Relaxed structures: TaRh2

Films of TaRh2 with (010) faces were cut to different thicknesses. Each has the bulk's composition, and bare surfaces. The in-plane lattice was held at the bulk's, and all atoms relaxed.

TaRh2 (Cmmm), relaxed in optB88-vdW (SIESTA):
{"group": "Cmmm", "cell": {"a": 3.948, "b": 12.087, "c": 3.839}, "sites": [["Rh", "2a", 0, 0, 0], ["Rh", "2c", 0, 0.5, 0.5], ["Rh", "4j", 0, 0.1674, 0.5], ["Ta", "4i", 0, 0.3452, 0]]}

The (010) surface of TaRh2 (Cmmm), 6.0 Å film, relaxed in r2SCAN (VASP):
6
Lattice="3.8136 0 0 0 3.9166 0 0 0 16.9771" pbc="T T F"
Rh 1.907 1.958 6.517
Ta 0 0 6.669
Rh 1.907 0 8.489
Rh 0 1.958 8.489
Ta 0 0 10.308
Rh 1.907 1.958 10.46

The (010) surface of TaRh2 (Cmmm), 6.0 Å film, relaxed in PBEsol (Quantum ESPRESSO):
6
Lattice="3.7978 0 0 0 3.8899 0 0 0 16.9771" pbc="T T F"
Rh 1.899 1.945 6.532
Ta 0 0 6.673
Rh 1.899 0 8.489
Rh 0 1.945 8.489
Ta 0 0 10.304
Rh 1.899 1.945 10.445

The (010) surface of TaRh2 (Cmmm), 6.0 Å film, relaxed in optB88-vdW (SIESTA):
6
Lattice="3.8391 0 0 0 3.9476 0 0 0 16.9771" pbc="T T F"
Rh 1.92 1.974 6.487
Ta 0 0 6.656
Rh 1.92 0 8.489
Rh 0 1.974 8.489
Ta 0 0 10.322
Rh 1.92 1.974 10.491

The (010) surface of TaRh2 (Cmmm), 11.9 Å film, relaxed in r2SCAN (VASP):
12
Lattice="3.8136 0 0 0 3.9166 0 0 0 22.94" pbc="T T F"
Rh 1.907 1.958 6.518
Ta 0 0 6.649
Rh 1.907 0 8.458
Rh 0 1.958 8.47
Ta 0 0 10.328
Rh 1.907 1.958 10.48
Rh 1.907 0 12.46
Ta 0 1.958 12.612
Rh 0 0 14.47
Rh 1.907 1.958 14.482
Ta 0 1.958 16.291
Rh 1.907 0 16.421

The (010) surface of TaRh2 (Cmmm), 11.9 Å film, relaxed in PBEsol (Quantum ESPRESSO):
12
Lattice="3.7978 0 0 0 3.8899 0 0 0 22.94" pbc="T T F"
Rh 1.899 1.945 6.552
Ta 0 0 6.671
Rh 1.899 0 8.476
Rh 0 1.945 8.492
Ta 0 0 10.338
Rh 1.899 1.945 10.483
Rh 1.899 0 12.457
Ta 0 1.945 12.602
Rh 0 0 14.448
Rh 1.899 1.945 14.464
Ta 0 1.945 16.269
Rh 1.899 0 16.388

The (010) surface of TaRh2 (Cmmm), 11.9 Å film, relaxed in optB88-vdW (SIESTA):
12
Lattice="3.8391 0 0 0 3.9476 0 0 0 22.94" pbc="T T F"
Rh 1.92 1.974 6.468
Ta 0 0 6.618
Rh 1.92 0 8.434
Rh 0 1.974 8.455
Ta 0 0 10.329
Rh 1.92 1.974 10.476
Rh 1.92 0 12.464
Ta 0 1.974 12.611
Rh 0 0 14.485
Rh 1.92 1.974 14.506
Ta 0 1.974 16.322
Rh 1.92 0 16.472

The (010) surface of TaRh2 (Cmmm), 17.9 Å film, relaxed in r2SCAN (VASP):
18
Lattice="3.8136 0 0 0 3.9166 0 0 0 28.9028" pbc="T T F"
Rh 1.907 1.958 6.495
Ta 0 0 6.626
Rh 1.907 0 8.437
Rh 0 1.958 8.446
Ta 0 0 10.307
Rh 1.907 1.958 10.454
Rh 1.907 0 12.442
Ta 0 1.958 12.6
Rh 0 0 14.451
Rh 1.907 1.958 14.451
Ta 0 1.958 16.303
Rh 1.907 0 16.461
Rh 1.907 1.958 18.449
Ta 0 0 18.596
Rh 1.907 0 20.465
Rh 0 1.958 20.457
Ta 0 0 22.277
Rh 1.907 1.958 22.408

The (010) surface of TaRh2 (Cmmm), 17.9 Å film, relaxed in PBEsol (Quantum ESPRESSO):
18
Lattice="3.7978 0 0 0 3.8899 0 0 0 28.9028" pbc="T T F"
Rh 1.899 1.945 6.55
Ta 0 0 6.67
Rh 1.899 0 8.477
Rh 0 1.945 8.49
Ta 0 0 10.338
Rh 1.899 1.945 10.479
Rh 1.899 0 12.458
Ta 0 1.945 12.609
Rh 0 0 14.451
Rh 1.899 1.945 14.451
Ta 0 1.945 16.294
Rh 1.899 0 16.444
Rh 1.899 1.945 18.424
Ta 0 0 18.565
Rh 1.899 0 20.426
Rh 0 1.945 20.413
Ta 0 0 22.233
Rh 1.899 1.945 22.353

The (010) surface of TaRh2 (Cmmm), 17.9 Å film, relaxed in optB88-vdW (SIESTA):
18
Lattice="3.8391 0 0 0 3.9476 0 0 0 28.9028" pbc="T T F"
Rh 1.92 1.974 6.425
Ta 0 0 6.575
Rh 1.92 0 8.393
Rh 0 1.974 8.41
Ta 0 0 10.288
Rh 1.92 1.974 10.432
Rh 1.92 0 12.425
Ta 0 1.974 12.581
Rh 0 0 14.451
Rh 1.92 1.974 14.451
Ta 0 1.974 16.322
Rh 1.92 0 16.478
Rh 1.92 1.974 18.471
Ta 0 0 18.615
Rh 1.92 0 20.51
Rh 0 1.974 20.493
Ta 0 0 22.328
Rh 1.92 1.974 22.478
